Computed properties of KLiZrF6 (P312)

KLiZrF6 was built from CsLiTiF6 (P312) by replacing Ti by Zr, then replacing Cs by K.

Method
The geometry is from r2SCAN (our DFT code, 500 eV cutoff) under symmetry constraints. Single-point runs followed with RPA@r2SCAN (VASP). Values from the hybrid HSE06 (VASP) and PBEsol (our DFT code) follow a separate relaxation.

Computing times, on virtual CPUs of a shared AMD EPYC server
Method | k-points | One run
r2SCAN (our DFT code) | 5×5×4 | 26 s on 1 CPU
PBEsol (our DFT code) | 5×5×4 | 18 s on 1 CPU
SCAN+rVV10 (VASP) | 5×5×4 | not given
r2SCAN+D3(BJ)-ATM (our DFT code) | 5×5×4 | 18 s on 1 CPU
SCAN0 (VASP) | 3×3×3 | not given
HSE06 (VASP) | 3×3×3 | not given
RPA@r2SCAN (VASP) | n/a | not given
One run is the wall time to compute the 9-atom cell from scratch, at fixed geometry with those k-points, plus any analysis of its bands, orbitals and charges, which differs between methods. Semilocal runs correct the energies, forces and stresses of SCAN0 (VASP) and HSE06 (VASP) for a coarse k-mesh, and a single run's time leaves them out. The RPA's time for a cell covers about twenty starts of its program, on the primitive cell and several k-meshes, which count as one run.

The RPA's numerical error is about 5 meV per atom in a crystal with a clear gap and 15 in one without, or at times three times that, so it doesn't resolve smaller differences. The HSE06 k-mesh is coarse, which can put its gap about 0.05 eV off.

Structure
Trigonal, P312 (No. 149), with a = 5.379 Å, c = 5.726 Å
Li 1d (1/3, 2/3, 1/2)
F 6l (0.3780, 0.0034, 0.304)
Zr 1f (2/3, 1/3, 1/2)
K 1a (0, 0, 0)

K has 6 F at 2.67 Å; Li has 6 F at 2.04 Å; Zr has 6 F at 2.02 Å.

Properties
Property | Method and value
Band gap (eV) | r2SCAN gives 7.86, HSE06 gives 9.44, PBEsol gives 7.23
Formation energy (eV/atom) | r2SCAN gives −3.658, HSE06 gives −3.576, PBEsol gives −3.415, RPA@r2SCAN gives −3.555
Volume per atom (Å³) | r2SCAN gives 15.95, HSE06 gives 16.35, PBEsol gives 16.05
Mean static permittivity | r2SCAN gives 5.8, PBEsol gives 6.3
Bulk modulus (GPa) | PBEsol gives 26
Mean electronic permittivity | r2SCAN gives 1.95, PBEsol gives 2.02
Shear modulus (GPa) | PBEsol gives 12
Debye temperature from elasticity (K) | PBEsol gives 271

In r2SCAN the gap is nearly direct; the valence edge is mainly F p; the conduction edge is mainly Zr d.

Stability
At 0 K, r2SCAN finds no imaginary vibration at the zone centre.